Tetragonal LiNaAg2I4 from first principles

LiNaAg2I4 was modelled from LiAg3I4 (I-42m) by replacing 33.3% of the Ag by Na in an ordered pattern.

r2SCAN: meta-GGA DFT (our DFT code), gave the structure
G0W0@PBEsol: many-body GW (VASP), at the r2SCAN geometry
PBEsol: plane-wave DFT (our DFT code), relaxed for itself

Computing times, on virtual CPUs of a shared Intel Xeon server
Method | k-points | One run
r2SCAN (our DFT code) | 5×5×5 | 2.4 min on 2 CPUs
PBEsol (our DFT code) | 5×5×5 | 2.7 min on 1 CPU
MS-B86bl (VASP) | 5×5×5 | not given
r2SCAN+rVV10 (our DFT code) | 5×5×5 | 2.7 min on 1 CPU
HSE06 (our DFT code) | 3×3×3 | 2 min on 2 CPUs
DD-RSH-CAM (VASP) | 3×3×3 | not given
G0W0@PBEsol (VASP) | 3×3×3 | not given
evGW0@r2SCAN (VASP) | 2×2×2 | not given
One run is the wall time to compute the 8-atom cell from scratch, at fixed geometry with those k-points, plus any analysis of its bands, orbitals and charges, which differs between methods. One run of DD-RSH-CAM (VASP) leaves out the run for its permittivity.

The G0W0@PBEsol gap is rough, as its basis and k-mesh aren't fully converged. Spin-orbit coupling is left out of the properties listed below, though the crystal holds I. The formation energy's elemental references include the I2 molecule.

The crystal is tetragonal, I-42m (No. 121), with a = 6.730 Å, c = 12.970 Å. Its sites are Li 2a (0, 0, 0); Na 2b (0, 0, 1/2); Ag 4d (0, 1/2, 1/4); I 8i (0.268, 0.268, 0.3718). Na has 4 I at 3.04 Å; Li has 4 I at 2.76 Å; Ag has 4 I at 2.86 Å.

Property | r2SCAN | G0W0@PBEsol | PBEsol
Band gap (eV) | 2.90 | 3.86 | 2.30
Formation energy (eV/atom) | −0.966 | n/a | −0.847
Volume per atom (Å³) | 36.72 | n/a | 35.19
Mean static permittivity | 5.4 | n/a | 5.6
Bulk modulus (GPa) | n/a | n/a | 20
Harmonic-mean electron mass (m_e) | 0.288 | n/a | 0.255

In r2SCAN the gap is direct; the valence edge is mainly I p and Ag d; the conduction edge is mainly Ag s and I s. The self-consistent evGW0@r2SCAN in the program VASP gives a band gap of 4.37 eV.

At 0 K, r2SCAN finds no imaginary vibration at the zone centre.